Relaxed structures: In4Ga4As7Sb

One point defect at a time was put into In4Ga4As7Sb: Ga vacancy (site 1 of 4); In vacancy (site 4 of 4). The perfect cell has 32 atoms. Its lattice was held, and the atoms relaxed.

In4Ga4As7Sb (Pm), relaxed in r2SCAN:
{"group": "Pm", "cell": {"a": 7.273, "b": 4.193, "c": 13.836, "beta": 90.04}, "sites": [["As", "1a", 0.3179, 0, 0.5561], ["As", "1a", 0.3304, 0, 0.055], ["As", "1a", 0.6653, 0, 0.3142], ["As", "1b", 0.1568, 0.5, 0.8192], ["As", "1b", 0.1658, 0.5, 0.321], ["As", "1b", 0.8337, 0.5, 0.0577], ["As", "1b", 0.8519, 0.5, 0.5693], ["Ga", "1a", 0.667, 0, 0.0046], ["Ga", "1b", 0.1631, 0.5, 0.9987], ["Ga", "1b", 0.1644, 0.5, 0.4993], ["Ga", "1b", 0.8517, 0.5, 0.7482], ["In", "1a", 0.3193, 0, 0.7464], ["In", "1a", 0.3295, 0, 0.248], ["In", "1a", 0.6692, 0, 0.5045], ["In", "1b", 0.8353, 0.5, 0.2484], ["Sb", "1a", 0.6787, 0, 0.8134]]}

In4Ga4As7Sb (Pm), relaxed in PBEsol:
{"group": "Pm", "cell": {"a": 7.247, "b": 4.182, "c": 13.785, "beta": 90.05}, "sites": [["As", "1a", 0.3178, 0, 0.5559], ["As", "1a", 0.3302, 0, 0.055], ["As", "1a", 0.6653, 0, 0.3142], ["As", "1b", 0.1575, 0.5, 0.8193], ["As", "1b", 0.1661, 0.5, 0.3207], ["As", "1b", 0.8334, 0.5, 0.0576], ["As", "1b", 0.8516, 0.5, 0.5692], ["Ga", "1a", 0.6667, 0, 0.0049], ["Ga", "1b", 0.1631, 0.5, 0.9991], ["Ga", "1b", 0.1645, 0.5, 0.4993], ["Ga", "1b", 0.8518, 0.5, 0.7483], ["In", "1a", 0.3195, 0, 0.7463], ["In", "1a", 0.3295, 0, 0.2478], ["In", "1a", 0.6691, 0, 0.5047], ["In", "1b", 0.8353, 0.5, 0.2483], ["Sb", "1a", 0.6787, 0, 0.8135]]}

In4Ga4As7Sb (Pm), relaxed in r2SCAN+D4:
{"group": "Pm", "cell": {"a": 7.244, "b": 4.176, "c": 13.785, "beta": 90.04}, "sites": [["As", "1a", 0.3179, 0, 0.556], ["As", "1a", 0.3304, 0, 0.0549], ["As", "1a", 0.6651, 0, 0.3143], ["As", "1b", 0.1568, 0.5, 0.8193], ["As", "1b", 0.1658, 0.5, 0.321], ["As", "1b", 0.8338, 0.5, 0.0576], ["As", "1b", 0.8521, 0.5, 0.5693], ["Ga", "1a", 0.667, 0, 0.0047], ["Ga", "1b", 0.1632, 0.5, 0.9988], ["Ga", "1b", 0.1646, 0.5, 0.4993], ["Ga", "1b", 0.8517, 0.5, 0.7482], ["In", "1a", 0.3192, 0, 0.7464], ["In", "1a", 0.3293, 0, 0.2478], ["In", "1a", 0.6692, 0, 0.5046], ["In", "1b", 0.8353, 0.5, 0.2483], ["Sb", "1a", 0.6786, 0, 0.8135]]}

A neutral Ga vacancy (site 1 of 4) in In4Ga4As7Sb (Pm), 32-atom cell, relaxed in r2SCAN:
31
Lattice="0 -8.386 0 7.2729 -4.193 -0.0026 -0.005 4.193 13.8358" pbc="T T T"
Ga 2.403 -8.363 0.014
Ga 2.403 -4.216 0.014
Ga 6.068 -10.483 0.08
Ga 6.078 -6.29 0.055
As 6.434 -10.483 2.533
As 6.115 -6.29 2.533
Sb 2.18 -8.121 2.673
Sb 2.18 -4.458 2.673
In 4.931 -8.469 3.429
In 4.931 -4.11 3.429
Ga 1.118 -2.097 3.447
As 1.092 -6.29 5.768
As 1.103 -2.097 5.949
As 4.961 -8.404 6.104
As 4.961 -4.175 6.104
In 2.388 -4.26 6.822
In 2.388 0.067 6.822
Ga 6.074 -6.29 6.854
Ga 6.163 -2.097 6.876
As 6.055 -6.29 9.361
As 6.086 -2.097 9.388
As 2.436 -4.204 9.482
As 2.436 0.011 9.482
In 4.878 -4.189 10.423
In 1.19 -2.097 10.379
In 4.878 -0.004 10.423
In 1.202 2.097 10.45
As 1.183 -2.097 13.022
As 4.846 -4.191 13.105
As 4.846 -0.002 13.105
As 1.208 2.097 13.102

A neutral Ga vacancy (site 1 of 4) in In4Ga4As7Sb (Pm), 32-atom cell, relaxed in PBEsol:
31
Lattice="0 -8.3641 0 7.2474 -4.182 -0.003 -0.0058 4.182 13.7855" pbc="T T T"
Ga 2.397 -8.333 0.035
Ga 2.397 -4.213 0.035
Ga 6.063 -10.455 0.095
Ga 6.058 -6.273 0.056
As 6.083 -6.273 2.53
As 6.47 -10.455 2.554
Sb 2.132 -8.043 2.694
Sb 2.132 -4.503 2.694
In 4.897 -8.459 3.405
In 4.897 -4.087 3.405
Ga 1.121 -2.091 3.428
As 1.087 -6.273 5.654
As 1.106 -2.091 5.926
As 4.941 -8.384 6.075
As 4.941 -4.162 6.075
Ga 6.051 -6.273 6.817
In 2.372 -4.267 6.781
Ga 6.156 -2.091 6.835
In 2.372 0.085 6.781
As 6.028 -6.273 9.323
As 6.069 -2.091 9.35
As 2.427 -4.2 9.437
As 2.427 0.018 9.437
In 1.188 -2.091 10.329
In 4.862 -4.177 10.392
In 4.862 -0.005 10.392
In 1.199 2.091 10.432
As 1.185 -2.091 12.97
As 4.831 -4.184 13.069
As 4.831 0.002 13.069
As 1.214 2.091 13.077

A neutral Ga vacancy (site 1 of 4) in In4Ga4As7Sb (Pm), 32-atom cell, relaxed in r2SCAN+D4:
31
Lattice="0 -8.3517 0 7.2442 -4.1759 -0.0025 -0.0048 4.1759 13.7854" pbc="T T T"
Ga 2.395 -8.327 0.018
Ga 2.395 -4.201 0.018
Ga 6.049 -10.44 0.083
Ga 6.055 -6.264 0.057
As 6.422 -10.44 2.53
As 6.088 -6.264 2.526
Sb 2.161 -8.073 2.668
Sb 2.161 -4.454 2.668
In 4.906 -8.438 3.413
In 4.906 -4.089 3.413
Ga 1.114 -2.088 3.434
As 1.086 -6.264 5.727
As 1.1 -2.088 5.927
As 4.941 -8.371 6.08
As 4.941 -4.157 6.08
Ga 6.049 -6.264 6.825
In 2.378 -4.247 6.794
Ga 6.142 -2.088 6.849
In 2.378 0.071 6.794
As 6.03 -6.264 9.324
As 2.428 -4.188 9.444
As 6.063 -2.088 9.352
As 2.428 0.013 9.444
In 1.186 -2.088 10.338
In 4.86 -4.172 10.389
In 4.86 -0.004 10.389
In 1.198 2.088 10.418
As 1.18 -2.088 12.973
As 4.829 -4.175 13.062
As 4.829 -0.001 13.062
As 1.207 2.088 13.061

A neutral In vacancy (site 4 of 4) in In4Ga4As7Sb (Pm), 32-atom cell, relaxed in r2SCAN:
31
Lattice="0 -8.386 0 7.2729 -4.193 -0.0026 -0.005 4.193 13.8358" pbc="T T T"
As 6.134 -10.492 2.483
Sb 2.339 -8.386 2.539
As 6.134 -6.28 2.483
Sb 2.341 -4.193 2.56
In 4.96 -8.386 3.509
Ga 1.076 -6.294 3.516
In 4.956 -4.193 3.542
Ga 1.076 -2.092 3.516
As 1.079 -6.302 5.994
As 1.079 -2.084 5.994
As 4.967 -8.386 6.136
As 4.97 -4.193 6.177
In 2.407 -4.193 6.897
Ga 6.077 -6.295 7.018
Ga 6.077 -2.091 7.018
In 2.422 0 6.972
As 5.94 -6.513 9.465
As 2.427 -4.193 9.524
As 5.94 -1.873 9.465
As 2.713 0 9.589
In 4.941 -4.193 10.335
In 1.161 -2.028 10.325
In 1.161 2.028 10.325
As 4.849 0 12.912
As 4.866 -4.193 13.039
As 1.185 -2.083 13.005
As 1.185 2.083 13.005
Ga 2.404 -4.193 13.689
Ga 2.465 0 13.706
Ga 6.034 -6.343 13.792
Ga 6.034 -2.043 13.792

A neutral In vacancy (site 4 of 4) in In4Ga4As7Sb (Pm), 32-atom cell, relaxed in PBEsol:
31
Lattice="0 -8.3641 0 7.2474 -4.182 -0.003 -0.0058 4.182 13.7855" pbc="T T T"
As 6.106 -10.47 2.461
Sb 2.327 -8.364 2.516
As 6.106 -6.258 2.461
Sb 2.334 -4.182 2.548
In 4.939 -8.364 3.485
Ga 1.066 -6.279 3.51
In 4.938 -4.182 3.545
Ga 1.066 -2.085 3.51
As 1.07 -6.291 5.988
As 1.07 -2.073 5.988
As 4.947 -8.364 6.109
As 4.959 -4.182 6.176
In 2.398 -4.182 6.879
Ga 6.048 -6.29 7.022
Ga 6.048 -2.075 7.022
In 2.419 0 6.973
As 5.881 -6.563 9.47
As 2.418 -4.182 9.5
As 5.881 -1.801 9.47
As 2.786 0 9.587
In 4.95 -4.182 10.282
In 1.149 -1.999 10.27
In 1.149 1.999 10.27
As 4.836 0 12.778
As 1.182 -2.073 12.948
As 1.182 2.073 12.948
As 4.854 -4.182 12.982
Ga 2.398 -4.182 13.615
Ga 2.476 0 13.644
Ga 6.008 -6.339 13.72
Ga 6.008 -2.025 13.72

A neutral In vacancy (site 4 of 4) in In4Ga4As7Sb (Pm), 32-atom cell, relaxed in r2SCAN+D4:
31
Lattice="0 -8.3517 0 7.2442 -4.1759 -0.0025 -0.0048 4.1759 13.7854" pbc="T T T"
As 6.109 -10.452 2.468
Sb 2.329 -8.352 2.526
As 6.109 -6.252 2.468
Sb 2.333 -4.176 2.549
In 4.94 -8.352 3.491
Ga 1.07 -6.269 3.504
In 4.937 -4.176 3.535
Ga 1.07 -2.083 3.504
As 1.073 -6.278 5.975
As 1.073 -2.074 5.975
As 4.947 -8.352 6.11
As 4.953 -4.176 6.161
In 2.397 -4.176 6.873
Ga 6.051 -6.274 7
Ga 6.051 -2.078 7
In 2.414 0 6.954
As 5.906 -6.506 9.442
As 5.906 -1.846 9.442
As 2.418 -4.176 9.492
As 2.727 0 9.564
In 4.928 -4.176 10.296
In 1.154 -2.014 10.284
In 1.154 2.014 10.284
As 4.831 0 12.844
As 4.847 -4.176 12.991
As 1.181 -2.074 12.956
As 1.181 2.074 12.956
Ga 2.395 -4.176 13.635
Ga 6.01 -6.32 13.735
Ga 6.01 -2.032 13.735
Ga 2.46 0 13.653
